Relaxed structures: TiBiSe2

One point defect at a time was put into TiBiSe2: Bi vacancy; Ti-on-Bi antisite. The perfect cell has 36 atoms. Its lattice was held, and the atoms relaxed.

A neutral Bi vacancy in TiBiSe2 (P-6m2), 36-atom cell, spin-polarized, relaxed in r2SCAN:
{"group": "R3m", "cell": {"a": 10.663, "c": 27.019}, "sites": [["Bi", "3a", 0, 0, 0.3339], ["Bi", "3a", 0, 0, 0.6663], ["Bi", "18c", 0.0001, 0.3131, 0], ["Se", "3a", 0, 0, 0.108], ["Se", "3a", 0, 0, 0.2262], ["Se", "3a", 0, 0, 0.4426], ["Se", "3a", 0, 0, 0.5578], ["Se", "3a", 0, 0, 0.7738], ["Se", "3a", 0, 0, 0.8914], ["Se", "18c", 0.0006, 0.332, 0.8909], ["Se", "18c", 0.0015, 0.3346, 0.7757], ["Ti", "9b", 0.2176, 0.1088, 0.1667], ["Ti", "9b", 0.2186, 0.1093, 0.8331], ["Ti", "9b", 0.2219, 0.4438, 0.1669]]}

A neutral Bi vacancy in TiBiSe2 (P-6m2), 36-atom cell, spin-polarized, relaxed in PBEsol:
{"group": "R3m", "cell": {"a": 10.44, "c": 26.87}, "sites": [["Bi", "3a", 0, 0, 0.3347], ["Bi", "3a", 0, 0, 0.6657], ["Bi", "18c", 0.0002, 0.3178, 0], ["Se", "3a", 0, 0, 0.106], ["Se", "3a", 0, 0, 0.2264], ["Se", "3a", 0, 0, 0.4427], ["Se", "3a", 0, 0, 0.5577], ["Se", "3a", 0, 0, 0.7739], ["Se", "3a", 0, 0, 0.8933], ["Se", "18c", 0.0005, 0.335, 0.558], ["Se", "18c", 0.0007, 0.3336, 0.7753], ["Ti", "9b", 0.2165, 0.1083, 0.1663], ["Ti", "9b", 0.2183, 0.1091, 0.8335], ["Ti", "9b", 0.2209, 0.4417, 0.1668]]}

A neutral Ti-on-Bi antisite in TiBiSe2 (P-6m2), 36-atom cell, spin-polarized, relaxed in r2SCAN:
{"group": "R3m", "cell": {"a": 10.663, "c": 27.019}, "sites": [["Bi", "3a", 0, 0, 0.3344], ["Bi", "3a", 0, 0, 0.6654], ["Bi", "18c", 0.0001, 0.3087, 0], ["Se", "3a", 0, 0, 0.1027], ["Se", "3a", 0, 0, 0.2236], ["Se", "3a", 0, 0, 0.4428], ["Se", "3a", 0, 0, 0.5579], ["Se", "3a", 0, 0, 0.776], ["Se", "3a", 0, 0, 0.8971], ["Se", "18c", 0.0006, 0.3335, 0.776], ["Se", "18c", 0.001, 0.3357, 0.5574], ["Ti", "3a", 0, 0, 0.0001], ["Ti", "9b", 0.2179, 0.1089, 0.8342], ["Ti", "9b", 0.2188, 0.1094, 0.1655], ["Ti", "9b", 0.2212, 0.4424, 0.167]]}

A neutral Ti-on-Bi antisite in TiBiSe2 (P-6m2), 36-atom cell, spin-polarized, relaxed in PBEsol:
{"group": "R3m", "cell": {"a": 10.44, "c": 26.87}, "sites": [["Bi", "3a", 0, 0, 0.3349], ["Bi", "3a", 0, 0, 0.6652], ["Bi", "18c", 0.0002, 0.3106, 0], ["Se", "3a", 0, 0, 0.0999], ["Se", "3a", 0, 0, 0.2241], ["Se", "3a", 0, 0, 0.4427], ["Se", "3a", 0, 0, 0.5577], ["Se", "3a", 0, 0, 0.7759], ["Se", "3a", 0, 0, 0.8996], ["Se", "18c", 0.0001, 0.3324, 0.7757], ["Se", "18c", 0.0002, 0.3356, 0.5577], ["Ti", "3a", 0, 0, 0], ["Ti", "9b", 0.2174, 0.1087, 0.1654], ["Ti", "9b", 0.218, 0.109, 0.8344], ["Ti", "9b", 0.2205, 0.4409, 0.1668]]}
